Relaxed structures: InSnO2

In InSnO2, a fraction x of the Sn atoms was replaced by Ti. Every composition used one cell of 12 atoms with 3 of these sites, and the atoms and the lattice relaxed.

InSnO2 (C2/m), relaxed in r2SCAN:
{"group": "C2/m", "cell": {"a": 5.676, "b": 3.276, "c": 7.04, "beta": 105.59}, "sites": [["In", "2a", 0, 0, 0], ["O", "4i", 0.1127, 0.5, 0.838], ["Sn", "2d", 0, 0.5, 0.5]]}

InSnO2 (C2/m), relaxed in PBEsol:
{"group": "C2/m", "cell": {"a": 5.674, "b": 3.276, "c": 7.037, "beta": 105.57}, "sites": [["In", "2a", 0, 0, 0], ["O", "4i", 0.1124, 0.5, 0.8372], ["Sn", "2d", 0, 0.5, 0.5]]}

InSnO2 (C2/m), relaxed in HSE06:
{"group": "C2/m", "cell": {"a": 5.67, "b": 3.272, "c": 7.03, "beta": 105.59}, "sites": [["In", "2a", 0, 0, 0], ["O", "4i", 0.1129, 0.5, 0.8385], ["Sn", "2d", 0, 0.5, 0.5]]}

In3TiSn2O6 (C2/m), spin-polarized, relaxed in PBEsol:
{"group": "C2/m", "cell": {"a": 5.68, "b": 9.709, "c": 6.848, "beta": 105.96}, "sites": [["In", "2b", 0, 0.5, 0], ["In", "4g", 0, 0.1661, 0], ["O", "4i", 0.091, 0, 0.7963], ["O", "8j", 0.1219, 0.3374, 0.8457], ["Sn", "4h", 0, 0.3362, 0.5], ["Ti", "2c", 0, 0, 0.5]]}

In3TiSn2O6 (C2/m), spin-polarized, relaxed in HSE06:
{"group": "C2/m", "cell": {"a": 5.778, "b": 9.601, "c": 6.834, "beta": 106.05}, "sites": [["In", "2b", 0, 0.5, 0], ["In", "4g", 0, 0.1665, 0], ["O", "4i", 0.0907, 0, 0.8], ["O", "8j", 0.1251, 0.3382, 0.8482], ["Sn", "4h", 0, 0.3393, 0.5], ["Ti", "2c", 0, 0, 0.5]]}

In3Ti2SnO6 (C2/m), spin-polarized, relaxed in PBEsol:
{"group": "C2/m", "cell": {"a": 5.656, "b": 9.726, "c": 6.615, "beta": 106.43}, "sites": [["In", "2a", 0, 0, 0], ["In", "4g", 0, 0.3317, 0], ["O", "4i", 0.1271, 0.5, 0.8549], ["O", "8j", 0.1001, 0.1715, 0.8083], ["Sn", "2d", 0, 0.5, 0.5], ["Ti", "4h", 0, 0.1687, 0.5]]}

InTiO2 (C2/m), relaxed in r2SCAN:
{"group": "C2/m", "cell": {"a": 5.731, "b": 3.308, "c": 6.332, "beta": 107.54}, "sites": [["In", "2a", 0, 0, 0], ["O", "4i", 0.108, 0.5, 0.8238], ["Ti", "2d", 0, 0.5, 0.5]]}

InTiO2 (C2/m), relaxed in PBEsol:
{"group": "C2/m", "cell": {"a": 5.735, "b": 3.312, "c": 6.311, "beta": 107.66}, "sites": [["In", "2a", 0, 0, 0], ["O", "4i", 0.1072, 0.5, 0.822], ["Ti", "2d", 0, 0.5, 0.5]]}

InTiO2 (C2/m), relaxed in HSE06:
{"group": "C2/m", "cell": {"a": 5.724, "b": 3.301, "c": 6.291, "beta": 107.7}, "sites": [["In", "2a", 0, 0, 0], ["O", "4i", 0.1083, 0.5, 0.825], ["Ti", "2d", 0, 0.5, 0.5]]}
